Computed properties of Ba2SrNa (F-43m)

Ba2SrNa was derived from Ba2SrCa (F-43m) by replacing Ca by Na.

Method
Structure relaxed by r2SCAN in our DFT code. Relaxed separately: the hybrid HSE06 (our DFT code).

Computing times, on virtual CPUs of a shared AMD EPYC server
Method | k-points | One run
r2SCAN (our DFT code) | 7×7×7 | 33 s on 1 CPU
rMS-RPBEl (VASP) | 7×7×7 | not given
LAK (VASP) | 7×7×7 | not given
HSE06 (our DFT code) | 6×6×6 | 47 s on 4 CPUs
HISS+SOC (our DFT code) | 6×6×6 | 2.1 min on 16 CPUs
One run is the wall time to compute the 4-atom cell from scratch, at fixed geometry with those k-points, plus any analysis of its bands, orbitals and charges, which differs between methods.

A machine-learned potential finds that this structure, once disturbed, distorts and gains at least 38 meV per atom. The plasma energy is the unscreened one, from the bands' slopes on the Fermi surface, which was sampled on a fine grid of its own, and not on the k-mesh. It is not the plasmon's energy, which is shifted by transitions between bands. Among metals that have been measured, Drude fits to optical data mostly come within 10% of such values for simple and noble metals. They are up to about 40% lower for transition metals and their compounds, and lower still for strongly correlated ones. The product ρλ of resistivity and mean free path follows from the Fermi surface alone, which was sampled on a fine grid of its own, and not on the k-mesh. It assumes one mean free path λ for all electrons, and gives neither ρ nor λ by itself. The smaller it is, the less resistivity a thin film's or wire's surfaces add. As a guide to real films it is rough: among metals that have been measured, fits to resistivity against thickness match it for some, and are larger for most, at times tenfold. HSE06 tends to make a metal's bands too wide and its moments too large, so a GGA is often nearer to measurement.

Properties
Method | Formation energy (eV/atom) | Volume per atom (Å³) | Drude plasma energy (mean over directions), in eV | Resistivity times mean free path, ρλ (mean over directions), in 10⁻¹⁶ Ω m²
r2SCAN | 0.080 | 56.20 | 2.69 | 20.1
HSE06 | 0.078 | 58.88 | n/a | n/a

It has no band gap in r2SCAN, and the states at the Fermi level are mainly Ba d and Ba s. It has none in HSE06 or HISS+SOC either. PBEsol in our DFT code disagrees on the volume per atom, giving 51.47 Å³.

Stability
At 0 K, PBEsol in our DFT code finds no imaginary vibration at the zone centre, though HSE06 finds almost no stiffness against one strain. In r2SCAN it is unstable against its elements.

Structure
The crystal is cubic (F-43m). Its primitive cell in extended XYZ format, in Å:
4
Lattice="0 4.826 4.826 4.826 0 4.826 4.826 4.826 0" pbc="T T T"
Na 2.413 2.413 2.413
Sr 4.826 4.826 4.826
Ba 0 0 0
Ba 7.239 7.239 7.239